Relaxed structures: Pb2HfTiO6

One point defect at a time was put into Pb2HfTiO6: O vacancy (next to 1 Ti); Ti vacancy; Hf vacancy. The perfect cell has 40 atoms. Its lattice was held, and the atoms relaxed.

A neutral O vacancy (next to 1 Ti) in Pb2HfTiO6 (P4mm), 40-atom cell, relaxed in PBEsol:
{"group": "I4mm", "cell": {"a": 11.256, "c": 8.442}, "sites": [["Hf", "8c", 0.2492, 0.2492, 0.7821], ["O", "2a", 0, 0, 0.5482], ["O", "4b", 0, 0.5, 0.0602], ["O", "8c", 0.1195, 0.1195, 0.8082], ["O", "8c", 0.1212, 0.1212, 0.3101], ["O", "8c", 0.2463, 0.2463, 0.0445], ["O", "16e", 0.1203, 0.378, 0.3114], ["Pb", "8d", 0, 0.2299, 0.0141], ["Pb", "8d", 0, 0.2688, 0.5017], ["Ti", "2a", 0, 0, 0.3132], ["Ti", "2a", 0, 0, 0.7585], ["Ti", "4b", 0, 0.5, 0.2702]]}

A neutral Ti vacancy in Pb2HfTiO6 (P4mm), 40-atom cell, spin-polarized, relaxed in PBEsol:
39
Lattice="0 0 8.4418 5.628 5.628 4.2209 -5.628 5.628 -4.2209" pbc="T T T"
Hf -2.698 2.736 -1.862
O -3.959 4.285 -1.944
Pb -3.207 5.601 -0.254
Pb -0.145 8.233 0.061
O -2.931 3.043 0.346
Pb -0.191 2.696 0.415
O 0.132 5.676 0.453
O 1.472 1.482 2.335
O -1.353 1.679 2.277
Hf 2.879 2.889 2.263
Ti -0.06 5.634 2.255
Hf -2.902 2.94 2.358
O 1.39 4.326 2.542
O -1.44 4.453 2.541
O -1.197 7.238 2.49
O 1.452 6.977 2.631
O -4.327 4.36 3.009
Pb -0.037 2.431 3.966
Pb 2.595 5.493 4.282
Pb 0.054 8.192 4.262
O -2.595 2.707 4.567
O 2.826 2.836 4.609
Pb -2.942 5.446 4.635
O 0.038 5.77 4.674
O 0.079 0.089 4.842
O 4.918 4.927 5.768
Ti -0.004 5.577 6.476
Hf 2.667 2.676 6.627
O 1.6 4.44 6.711
O -1.185 4.198 6.762
O 4.423 4.432 6.793
O -1.312 7.028 6.763
O 1.339 7.09 6.851
O 1.337 1.347 7.114
O -1.277 1.31 7.23
Pb 2.554 5.692 8.483
O 3.049 3.059 8.707
Ti 5.614 5.624 10.815
O 4.301 4.311 11.214

A neutral Hf vacancy in Pb2HfTiO6 (P4mm), 40-atom cell, relaxed in PBEsol:
39
Lattice="0 0 8.4418 5.628 5.628 4.2209 -5.628 5.628 -4.2209" pbc="T T T"
O -4.088 6.678 -1.936
Pb -2.719 5.988 -0.187
O -2.403 8.577 0.467
O -0.034 10.777 0.516
O 0.225 4.957 0.723
Pb 0.781 2.87 1.417
O -0.98 1.719 2.123
Ti -0.077 11.087 2.39
Ti -0.119 5.649 2.486
O -4.04 6.752 2.474
O 1.503 6.802 2.496
Hf 2.801 8.446 2.482
O -1.198 7.169 2.576
O -1.58 4.402 2.697
O 1.153 9.721 2.682
O 1.118 4.153 3.08
Pb 2.718 5.443 4.208
Pb -3.011 5.45 4.396
Pb 0.008 8.444 4.376
O -0.012 0.244 4.514
Pb -0.269 2.924 4.632
O 2.588 8.429 4.568
O -0.07 5.883 4.653
Ti -0.019 0.198 6.303
O 1.175 4.025 6.31
Ti 0.122 5.562 6.412
O -1.571 4.517 6.594
Hf 2.794 8.377 6.558
O -1.181 1.597 6.704
Hf 2.769 2.79 6.673
O 1.121 9.645 6.712
O 1.695 6.67 6.787
O 4.03 4.476 6.993
O -0.892 6.997 7.225
Pb -0.488 8.878 8.009
O 2.511 3.049 8.713
Pb 2.652 5.58 8.837
O 2.744 8.469 8.813
O 4.167 4.581 10.85
